Relaxed structures: Ta2RuAl3

One point defect at a time was put into Ta2RuAl3: Ru vacancy; Ta-on-Ru antisite. The perfect cell has 36 atoms. Its lattice was held, and the atoms relaxed.

Ta2RuAl3 (P63/mmc), relaxed in r2SCAN+D3(BJ)-ATM:
{"group": "P6_3/mmc", "cell": {"a": 5.102, "c": 8.053}, "sites": [["Al", "6h", 0.1686, 0.3373, 0.25], ["Ru", "2a", 0, 0, 0], ["Ta", "4f", "1/3", "2/3", 0.5689]]}

A neutral Ru vacancy in Ta2RuAl3 (P63/mmc), 36-atom cell, relaxed in r2SCAN:
{"group": "R-3", "cell": {"a": 8.863, "c": 24.221}, "sites": [["Al", "18f", 0.0004, 0.8319, 0.9223], ["Al", "18f", 0.0013, 0.8319, 0.5831], ["Al", "18f", 0.0021, 0.1686, 0.7514], ["Ru", "3b", 0, 0, 0.5], ["Ru", "6c", 0, 0, 0.1631], ["Ru", "6c", 0, 0, 0.3328], ["Ta", "18f", 0.0001, 0.6611, 0.0225], ["Ta", "18f", 0.0011, 0.672, 0.1438]]}

A neutral Ru vacancy in Ta2RuAl3 (P63/mmc), 36-atom cell, relaxed in PBEsol:
{"group": "R-3", "cell": {"a": 8.846, "c": 24.075}, "sites": [["Al", "18f", 0.0004, 0.8322, 0.9231], ["Al", "18f", 0.0019, 0.8319, 0.5831], ["Al", "18f", 0.0025, 0.1691, 0.7517], ["Ru", "3b", 0, 0, 0.5], ["Ru", "6c", 0, 0, 0.1627], ["Ru", "6c", 0, 0, 0.3327], ["Ta", "18f", 0.0001, 0.3402, 0.9772], ["Ta", "18f", 0.0009, 0.6718, 0.1436]]}

A neutral Ru vacancy in Ta2RuAl3 (P63/mmc), 36-atom cell, relaxed in r2SCAN+D3(BJ)-ATM:
{"group": "R-3", "cell": {"a": 8.838, "c": 24.16}, "sites": [["Al", "18f", 0.0004, 0.1684, 0.9224], ["Al", "18f", 0.0014, 0.1696, 0.5831], ["Al", "18f", 0.0021, 0.8333, 0.7514], ["Ru", "3b", 0, 0, 0.5], ["Ru", "6c", 0, 0, 0.1631], ["Ru", "6c", 0, 0, 0.3328], ["Ta", "18f", 0, 0.3388, 0.0225], ["Ta", "18f", 0.001, 0.3292, 0.1439]]}

A neutral Ta-on-Ru antisite in Ta2RuAl3 (P63/mmc), 36-atom cell, relaxed in r2SCAN:
{"group": "R-3", "cell": {"a": 8.863, "c": 24.221}, "sites": [["Al", "18f", 0.0004, 0.8286, 0.9124], ["Al", "18f", 0.0011, 0.1684, 0.4164], ["Al", "18f", 0.0014, 0.8325, 0.2505], ["Ru", "3b", 0, 0, 0.5], ["Ru", "6c", 0, 0, 0.1684], ["Ru", "6c", 0, 0, 0.3334], ["Ta", "3a", 0, 0, 0], ["Ta", "18f", 0.0004, 0.3299, 0.9776], ["Ta", "18f", 0.0004, 0.6689, 0.4782]]}

A neutral Ta-on-Ru antisite in Ta2RuAl3 (P63/mmc), 36-atom cell, relaxed in PBEsol:
{"group": "R-3", "cell": {"a": 8.846, "c": 24.075}, "sites": [["Al", "18f", 0.0004, 0.8283, 0.9125], ["Al", "18f", 0.0011, 0.1686, 0.4164], ["Al", "18f", 0.0014, 0.8323, 0.2505], ["Ru", "3b", 0, 0, 0.5], ["Ru", "6c", 0, 0, 0.1683], ["Ru", "6c", 0, 0, 0.3334], ["Ta", "3a", 0, 0, 0], ["Ta", "18f", 0.0001, 0.6686, 0.4781], ["Ta", "18f", 0.0002, 0.3303, 0.9776]]}

A neutral Ta-on-Ru antisite in Ta2RuAl3 (P63/mmc), 36-atom cell, relaxed in r2SCAN+D3(BJ)-ATM:
{"group": "R-3", "cell": {"a": 8.838, "c": 24.16}, "sites": [["Al", "18f", 0.0004, 0.1719, 0.9125], ["Al", "18f", 0.0011, 0.8327, 0.4164], ["Al", "18f", 0.0014, 0.169, 0.2505], ["Ru", "3b", 0, 0, 0.5], ["Ru", "6c", 0, 0, 0.1684], ["Ru", "6c", 0, 0, 0.3334], ["Ta", "3a", 0, 0, 0], ["Ta", "18f", 0.0003, 0.3316, 0.4783], ["Ta", "18f", 0.0003, 0.6703, 0.9777]]}
